Relaxed structures: Hf3TaSe8

One point defect at a time was put into a sheet of Hf3TaSe8: Se vacancy (site 1 of 4); Se vacancy (site 4 of 4); Ta-on-Hf antisite (site 2 of 2). The perfect cell has 36 atoms. Its lattice was held, and the atoms relaxed.

A sheet of Hf3TaSe8, relaxed in r2SCAN:
36
Lattice="11.0956 0 0 0 12.841 0 0 0 16.252" pbc="T T F"
Se 0 1.093 6.548
Se 3.699 1.093 6.548
Se 7.397 1.093 6.548
Se 1.849 4.351 6.546
Se 5.548 4.351 6.546
Se 9.246 4.351 6.546
Se 1.849 10.673 6.544
Se 5.548 10.673 6.544
Se 9.246 10.673 6.544
Se 0 7.422 6.565
Se 3.699 7.422 6.565
Se 7.397 7.422 6.565
Hf 1.849 0 8.126
Hf 5.548 0 8.126
Hf 9.246 0 8.126
Hf 0 3.241 8.13
Hf 3.699 3.241 8.13
Hf 7.397 3.241 8.13
Ta 1.849 6.42 8.126
Ta 5.548 6.42 8.126
Ta 9.246 6.42 8.126
Hf 0 9.6 8.122
Hf 3.699 9.6 8.122
Hf 7.397 9.6 8.122
Se 1.849 2.168 9.708
Se 5.548 2.168 9.708
Se 9.246 2.168 9.708
Se 0 5.419 9.687
Se 3.699 5.419 9.687
Se 7.397 5.419 9.687
Se 1.849 8.49 9.706
Se 5.548 8.49 9.706
Se 9.246 8.49 9.706
Se 0 11.748 9.705
Se 3.699 11.748 9.705
Se 7.397 11.748 9.705

A sheet of Hf3TaSe8, relaxed in PBEsol:
36
Lattice="10.8928 0 0 0 12.5924 0 0 0 16.252" pbc="T T F"
Se 0 1.069 6.521
Se 3.631 1.069 6.521
Se 7.262 1.069 6.521
Se 1.815 4.263 6.522
Se 5.446 4.263 6.522
Se 9.077 4.263 6.522
Se 0 7.277 6.545
Se 3.631 7.277 6.545
Se 7.262 7.277 6.545
Se 1.815 10.465 6.522
Se 5.446 10.465 6.522
Se 9.077 10.465 6.522
Hf 1.815 0 8.126
Hf 5.446 0 8.126
Hf 9.077 0 8.126
Hf 0 3.176 8.125
Hf 3.631 3.176 8.125
Hf 7.262 3.176 8.125
Ta 1.815 6.296 8.126
Ta 5.446 6.296 8.126
Ta 9.077 6.296 8.126
Hf 0 9.416 8.127
Hf 3.631 9.416 8.127
Hf 7.262 9.416 8.127
Se 1.815 2.128 9.73
Se 5.446 2.128 9.73
Se 9.077 2.128 9.73
Se 0 5.315 9.707
Se 3.631 5.315 9.707
Se 7.262 5.315 9.707
Se 1.815 8.329 9.73
Se 5.446 8.329 9.73
Se 9.077 8.329 9.73
Se 0 11.523 9.731
Se 3.631 11.523 9.731
Se 7.262 11.523 9.731

A sheet of Hf3TaSe8, relaxed in r2SCAN+D3(BJ):
36
Lattice="11.0493 0 0 0 12.7855 0 0 0 16.252" pbc="T T F"
Se 0 1.088 6.542
Se 3.683 1.088 6.542
Se 7.366 1.088 6.542
Se 1.842 4.331 6.541
Se 5.525 4.331 6.541
Se 9.208 4.331 6.541
Se 1.842 10.627 6.54
Se 5.525 10.627 6.54
Se 9.208 10.627 6.54
Se 0 7.39 6.561
Se 3.683 7.39 6.561
Se 7.366 7.39 6.561
Hf 1.842 0 8.126
Hf 5.525 0 8.126
Hf 9.208 0 8.126
Hf 0 3.226 8.129
Hf 3.683 3.226 8.129
Hf 7.366 3.226 8.129
Ta 1.842 6.393 8.126
Ta 5.525 6.393 8.126
Ta 9.208 6.393 8.126
Hf 0 9.559 8.123
Hf 3.683 9.559 8.123
Hf 7.366 9.559 8.123
Se 1.842 2.159 9.712
Se 5.525 2.159 9.712
Se 9.208 2.159 9.712
Se 0 5.395 9.691
Se 3.683 5.395 9.691
Se 7.366 5.395 9.691
Se 1.842 8.455 9.711
Se 5.525 8.455 9.711
Se 9.208 8.455 9.711
Se 0 11.698 9.71
Se 3.683 11.698 9.71
Se 7.366 11.698 9.71

A neutral Se vacancy (site 1 of 4) in a sheet of Hf3TaSe8, 36-atom cell, relaxed in r2SCAN:
35
Lattice="11.0956 0 0 0 12.841 0 0 0 16.252" pbc="T T F"
Se 7.397 7.549 6.311
Se 5.664 10.811 6.449
Se 9.13 10.811 6.449
Se 1.849 4.11 6.466
Se 1.849 10.67 6.547
Se 3.719 1.123 6.634
Se 7.397 1.111 6.641
Se 11.075 1.123 6.634
Se 5.558 4.313 6.616
Se 9.236 4.313 6.616
Se 0.028 7.413 6.654
Se 3.67 7.413 6.654
Ta 1.849 6.064 7.838
Hf 3.93 9.72 7.841
Hf 10.864 9.72 7.841
Ta 5.958 6.438 8.109
Ta 8.836 6.438 8.109
Hf 7.397 9.465 8.134
Hf 1.849 0.006 8.164
Hf 5.61 0.061 8.241
Hf 9.184 0.061 8.241
Hf 7.397 3.385 8.21
Hf 3.789 3.203 8.279
Hf 11.005 3.203 8.279
Se 0.063 5.528 9.557
Se 3.635 5.528 9.557
Se 5.455 8.52 9.62
Se 9.339 8.52 9.62
Se 0.006 11.616 9.654
Se 3.692 11.616 9.654
Se 1.849 2.113 9.767
Se 7.397 11.72 9.758
Se 5.552 2.164 9.854
Se 9.242 2.164 9.854
Se 7.397 5.37 9.944

A neutral Se vacancy (site 1 of 4) in a sheet of Hf3TaSe8, 36-atom cell, relaxed in PBEsol:
35
Lattice="10.8928 0 0 0 12.5924 0 0 0 16.252" pbc="T T F"
Se 7.262 7.389 6.339
Se 1.815 4.001 6.442
Se 5.559 10.607 6.447
Se 8.965 10.607 6.447
Se 1.815 10.461 6.539
Se 3.653 1.095 6.612
Se 7.262 1.077 6.615
Se 10.871 1.095 6.612
Se 5.453 4.222 6.568
Se 9.071 4.222 6.568
Se 0.012 7.271 6.596
Se 3.619 7.271 6.596
Ta 1.815 5.95 7.813
Hf 3.855 9.523 7.877
Hf 10.669 9.523 7.877
Ta 5.759 6.31 8.087
Ta 8.764 6.31 8.087
Hf 7.262 9.316 8.147
Hf 1.815 0 8.176
Hf 7.262 3.306 8.201
Hf 5.508 0.057 8.254
Hf 9.016 0.057 8.254
Hf 3.724 3.136 8.267
Hf 10.8 3.136 8.267
Se 0.069 5.443 9.57
Se 3.562 5.443 9.57
Se 5.361 8.342 9.663
Se 9.163 8.342 9.663
Se 0.005 11.389 9.696
Se 3.626 11.389 9.696
Se 1.815 2.084 9.787
Se 7.262 11.494 9.812
Se 5.457 2.138 9.877
Se 9.066 2.138 9.877
Se 7.262 5.299 9.896

A neutral Se vacancy (site 4 of 4) in a sheet of Hf3TaSe8, 36-atom cell, relaxed in r2SCAN:
35
Lattice="11.0956 0 0 0 12.841 0 0 0 16.252" pbc="T T F"
Se 7.397 7.504 6.289
Se 7.397 1.062 6.527
Se 5.561 4.333 6.477
Se 9.233 4.333 6.477
Se 0.067 1.104 6.611
Se 3.632 1.104 6.611
Se 1.849 4.376 6.562
Se 3.721 7.459 6.598
Se 11.073 7.459 6.598
Se 5.451 10.642 6.56
Se 9.343 10.642 6.56
Hf 7.397 9.492 8.003
Hf 7.397 3.322 8.095
Hf 3.802 3.365 8.147
Hf 10.992 3.365 8.147
Ta 1.849 6.402 8.078
Ta 5.938 6.377 8.064
Ta 8.856 6.377 8.064
Hf 5.57 12.838 8.111
Hf 9.224 12.838 8.111
Hf 3.947 9.384 8.307
Hf 10.847 9.384 8.307
Hf 1.849 0.352 8.356
Se 3.734 5.479 9.64
Se 11.061 5.479 9.64
Se 1.849 8.538 9.643
Se 0.068 11.686 9.587
Se 3.631 11.686 9.587
Se 5.553 2.161 9.689
Se 9.241 2.161 9.689
Se 7.397 11.721 9.653
Se 1.849 2.351 9.818
Se 5.697 8.409 9.778
Se 9.098 8.409 9.778
Se 7.397 5.29 9.863

A neutral Se vacancy (site 4 of 4) in a sheet of Hf3TaSe8, 36-atom cell, relaxed in PBEsol:
35
Lattice="10.8928 0 0 0 12.5924 0 0 0 16.252" pbc="T T F"
Se 5.454 4.261 6.419
Se 9.07 4.261 6.419
Se 7.262 7.285 6.386
Se 7.262 1.037 6.491
Se 1.815 4.3 6.524
Se 5.368 10.421 6.54
Se 9.156 10.421 6.54
Se 0.063 1.07 6.575
Se 3.568 1.07 6.575
Se 3.65 7.329 6.562
Se 10.874 7.329 6.562
Hf 7.262 9.329 8.048
Hf 7.262 3.212 8.067
Hf 3.726 3.306 8.109
Hf 10.798 3.306 8.109
Ta 5.65 6.244 8.074
Ta 8.874 6.244 8.074
Ta 1.815 6.301 8.088
Hf 5.454 12.586 8.111
Hf 9.07 12.586 8.111
Hf 1.815 0.353 8.346
Hf 3.875 9.21 8.315
Hf 10.649 9.21 8.315
Se 0.062 11.472 9.63
Se 3.569 11.472 9.63
Se 5.462 2.135 9.699
Se 9.062 2.135 9.699
Se 3.657 5.349 9.686
Se 10.867 5.349 9.686
Se 1.815 8.368 9.687
Se 7.262 11.498 9.689
Se 1.815 2.334 9.82
Se 7.262 5.245 9.781
Se 5.581 8.234 9.829
Se 8.942 8.234 9.829

A neutral Ta-on-Hf antisite (site 2 of 2) in a sheet of Hf3TaSe8, 36-atom cell, relaxed in r2SCAN:
36
Lattice="11.0956 0 0 0 12.841 0 0 0 16.252" pbc="T T F"
Se 0.049 7.483 6.48
Se 3.639 7.483 6.48
Se 5.539 10.694 6.525
Se 9.245 10.694 6.525
Se 1.844 10.766 6.516
Se 0.044 1.061 6.567
Se 3.644 1.061 6.567
Se 7.392 1.118 6.569
Se 1.844 4.328 6.581
Se 5.498 4.343 6.588
Se 9.286 4.343 6.588
Se 7.392 7.343 6.661
Hf 7.392 9.502 8.044
Ta 1.844 0 8.125
Hf 5.574 0 8.125
Hf 9.209 0 8.125
Ta 1.844 6.42 8.125
Ta 5.241 6.42 8.125
Ta 9.543 6.42 8.125
Hf 0.013 9.65 8.085
Hf 3.675 9.65 8.085
Hf 0.013 3.191 8.164
Hf 3.675 3.191 8.164
Hf 7.392 3.339 8.206
Se 7.392 5.498 9.589
Se 1.844 2.075 9.733
Se 5.539 2.147 9.724
Se 9.245 2.147 9.724
Se 1.844 8.513 9.668
Se 5.498 8.498 9.662
Se 9.286 8.498 9.662
Se 7.392 11.723 9.681
Se 0.044 11.78 9.682
Se 3.644 11.78 9.682
Se 0.049 5.358 9.769
Se 3.639 5.358 9.769

A neutral Ta-on-Hf antisite (site 2 of 2) in a sheet of Hf3TaSe8, 36-atom cell, relaxed in PBEsol:
36
Lattice="10.8928 0 0 0 12.5924 0 0 0 16.252" pbc="T T F"
Se 0.042 1.044 6.541
Se 3.579 1.044 6.541
Se 7.257 1.094 6.542
Se 0.05 7.336 6.465
Se 3.571 7.336 6.465
Se 5.436 10.485 6.503
Se 9.077 10.485 6.503
Se 1.81 10.558 6.496
Se 1.81 4.247 6.553
Se 5.403 4.258 6.557
Se 9.111 4.258 6.557
Se 7.257 7.195 6.642
Ta 1.81 0 8.125
Hf 5.464 0 8.125
Hf 9.049 0 8.125
Ta 1.81 6.296 8.125
Ta 5.169 6.296 8.125
Ta 9.344 6.296 8.125
Hf 7.257 9.332 8.059
Hf 0.014 9.458 8.092
Hf 3.607 9.458 8.092
Hf 0.014 3.134 8.158
Hf 3.607 3.134 8.158
Hf 7.257 3.26 8.19
Se 7.257 5.397 9.607
Se 5.436 2.107 9.746
Se 9.077 2.107 9.746
Se 1.81 8.345 9.697
Se 5.403 8.334 9.693
Se 9.111 8.334 9.693
Se 0.042 11.548 9.708
Se 3.579 11.548 9.708
Se 7.257 11.498 9.707
Se 1.81 2.035 9.753
Se 0.05 5.257 9.784
Se 3.571 5.257 9.784

A neutral Ta-on-Hf antisite (site 2 of 2) in a sheet of Hf3TaSe8, 36-atom cell, relaxed in r2SCAN+D3(BJ):
36
Lattice="11.0493 0 0 0 12.7855 0 0 0 16.252" pbc="T T F"
Se 0.048 7.451 6.476
Se 3.625 7.451 6.476
Se 5.516 10.648 6.52
Se 9.206 10.648 6.52
Se 1.836 10.719 6.512
Se 0.043 1.058 6.563
Se 3.629 1.058 6.563
Se 7.361 1.113 6.563
Se 1.836 4.308 6.577
Se 5.475 4.323 6.582
Se 9.247 4.323 6.582
Se 7.361 7.311 6.657
Hf 7.361 9.463 8.047
Ta 1.836 0 8.125
Hf 5.55 0 8.125
Hf 9.172 0 8.125
Ta 1.836 6.393 8.125
Ta 5.222 6.393 8.125
Ta 9.5 6.393 8.125
Hf 0.013 9.607 8.085
Hf 3.66 9.607 8.085
Hf 0.013 3.178 8.164
Hf 3.66 3.178 8.164
Hf 7.361 3.322 8.202
Se 7.361 5.474 9.592
Se 1.836 2.066 9.738
Se 5.516 2.138 9.729
Se 9.206 2.138 9.729
Se 1.836 8.477 9.673
Se 5.475 8.462 9.667
Se 9.247 8.462 9.667
Se 0.043 11.728 9.687
Se 3.629 11.728 9.687
Se 7.361 11.672 9.686
Se 0.048 5.335 9.773
Se 3.625 5.335 9.773
